Relaxed structures: AgIn2Sn2

Biaxial strain was applied to AgIn2Sn2 in the (001) plane. Positive strain is tensile. Indices refer to the conventional cell of the ordered crystal (Fmm2). On the tetragonal axes of the simpler crystal in which In and Sn aren't told apart, (001) is of the type {001}. The atoms and the rest of the lattice relaxed, so that the only stress is the imposed one.

AgIn2Sn2 (started in I4mm), unstable to distortion according to a learned potential, relaxed in PBE+D3(BJ) (CP2K):
{"group": "Fmm2", "cell": {"a": 4.638, "b": 4.639, "c": 22.911}, "sites": [["Ag", "4a", 0, 0, 0.1981], ["In", "4a", 0, 0, 0.3963], ["In", "4a", 0, 0, 0.6135], ["Sn", "4a", 0, 0, 0.0055], ["Sn", "4a", 0, 0, 0.7865]]}

AgIn2Sn2 (I4mm), -0.75% biaxial strain in the (001) plane, relaxed in PBEsol (VASP):
{"group": "Fmm2", "cell": {"a": 4.561, "b": 4.562, "c": 22.857}, "sites": [["Ag", "4a", 0, 0, 0.8014], ["In", "4a", 0, 0, 0.386], ["In", "4a", 0, 0, 0.6037], ["Sn", "4a", 0, 0, 0.2147], ["Sn", "4a", 0, 0, 0.9942]]}

AgIn2Sn2 (I4mm), -0.75% biaxial strain in the (001) plane, relaxed in PBE+D3(BJ) (CP2K):
{"group": "I4mm", "cell": {"a": 3.256, "c": 23.178}, "sites": [["Ag", "2a", 0, 0, 0.1981], ["In", "2a", 0, 0, 0.3963], ["In", "2a", 0, 0, 0.6136], ["Sn", "2a", 0, 0, 0.0057], ["Sn", "2a", 0, 0, 0.7863]]}

AgIn2Sn2 (I4mm), -1.5% biaxial strain in the (001) plane, relaxed in PBEsol (VASP):
{"group": "Fmm2", "cell": {"a": 4.527, "b": 4.528, "c": 23.154}, "sites": [["Ag", "4a", 0, 0, 0.8015], ["In", "4a", 0, 0, 0.386], ["In", "4a", 0, 0, 0.6034], ["Sn", "4a", 0, 0, 0.2149], ["Sn", "4a", 0, 0, 0.9942]]}

AgIn2Sn2 (I4mm), -1.5% biaxial strain in the (001) plane, relaxed in PBE+D3(BJ) (CP2K):
{"group": "I4mm", "cell": {"a": 3.231, "c": 23.463}, "sites": [["Ag", "2a", 0, 0, 0.198], ["In", "2a", 0, 0, 0.3964], ["In", "2a", 0, 0, 0.6136], ["Sn", "2a", 0, 0, 0.0059], ["Sn", "2a", 0, 0, 0.7861]]}

AgIn2Sn2 (I4mm), -2.25% biaxial strain in the (001) plane, relaxed in PBEsol (VASP):
{"group": "Fmm2", "cell": {"a": 4.492, "b": 4.493, "c": 23.588}, "sites": [["Ag", "4a", 0, 0, 0.8017], ["In", "4a", 0, 0, 0.3861], ["In", "4a", 0, 0, 0.6029], ["Sn", "4a", 0, 0, 0.2156], ["Sn", "4a", 0, 0, 0.9938]]}

AgIn2Sn2 (I4mm), -2.25% biaxial strain in the (001) plane, relaxed in PBE+D3(BJ) (CP2K):
{"group": "I4mm", "cell": {"a": 3.207, "c": 23.843}, "sites": [["Ag", "2a", 0, 0, 0.1978], ["In", "2a", 0, 0, 0.3969], ["In", "2a", 0, 0, 0.6134], ["Sn", "2a", 0, 0, 0.0062], ["Sn", "2a", 0, 0, 0.7857]]}

AgIn2Sn2 (I4mm), -2.25% biaxial strain in the (001) plane, other dimensions held, relaxed in PBEsol (VASP):
{"group": "Fmm2", "cell": {"a": 4.492, "b": 4.493, "c": 22.593}, "sites": [["Ag", "4a", 0, 0, 0.8016], ["In", "4a", 0, 0, 0.3866], ["In", "4a", 0, 0, 0.6035], ["Sn", "4a", 0, 0, 0.2137], ["Sn", "4a", 0, 0, 0.9945]]}

AgIn2Sn2 (I4mm), -2.25% biaxial strain in the (001) plane, other dimensions held, relaxed in PBE+D3(BJ) (CP2K):
{"group": "I4mm", "cell": {"a": 3.207, "c": 22.909}, "sites": [["Ag", "2a", 0, 0, 0.1979], ["In", "2a", 0, 0, 0.3965], ["In", "2a", 0, 0, 0.6129], ["Sn", "2a", 0, 0, 0.0055], ["Sn", "2a", 0, 0, 0.7872]]}
